Crystal record: FePtCo6 (P4/mmm)

This crystal was built from FePtNi6 (P4/mmm; itself made from Ni3Fe by substitution) by replacing Ni by Co.

We optimised the atoms and lattice with plane-wave PBEsol in VASP, keeping the symmetry. We then ran LAK (VASP) and all-electron LDA (FLEUR) on the result. For comparison we relaxed it with the machine-learned potential SevenNet-l3i5.

Computing times, on virtual CPUs of a shared server
Method | k-points | One run
PBEsol (VASP) | 10×10×5 | not given
LDA (FLEUR) | 10×10×5 | 7.4 min on 4 CPUs
LAK (VASP) | 10×10×5 | not given
SevenNet-l3i5 | n/a | under 1 s on 1 CPU
One run is the wall time to compute the 8-atom cell from scratch, at fixed geometry with those k-points, plus any analysis of its bands, orbitals and charges, which differs between methods.

The density of states is a broadened average over interpolated bands, and can be 20% or more from the value at the Fermi level itself. Bulk FePtCo6 was computed with parallel spins. At its relaxed geometry under PBEsol, the lower of two antiparallel starts ends about 45 meV per magnetic atom higher, and no other order was tried.

The crystal is tetragonal (P4/mmm). Its primitive cell in POSCAR format:
FePtCo6
1.0
3.5484 0 0
0 3.5484 0
0 0 7.0943
Fe Co Pt
1 6 1
Direct
0 0 0
0.5 0.5 0
0.5 0 0.2415
0 0.5 0.2415
0.5 0.5 0.5
0.5 0 0.7585
0 0.5 0.7585
0 0 0.5

Formation energy (eV/atom): PBEsol gives 0.004, SevenNet-l3i5 gives −0.054
Spin moment per atom (μB): PBEsol gives 1.60, LAK gives 1.81, LDA gives 1.49
Volume per atom (Å³): PBEsol gives 11.17, SevenNet-l3i5 gives 11.57
Bulk modulus (GPa): SevenNet-l3i5 gives 209
Density of states at E_F (states/eV per atom): PBEsol gives 1.18, LAK gives 0.69, LDA gives 1.38

It has no band gap in PBEsol, and the states at the Fermi level are mainly Co d.

At 0 K, SevenNet-l3i5 finds a vibration that is very soft or unstable.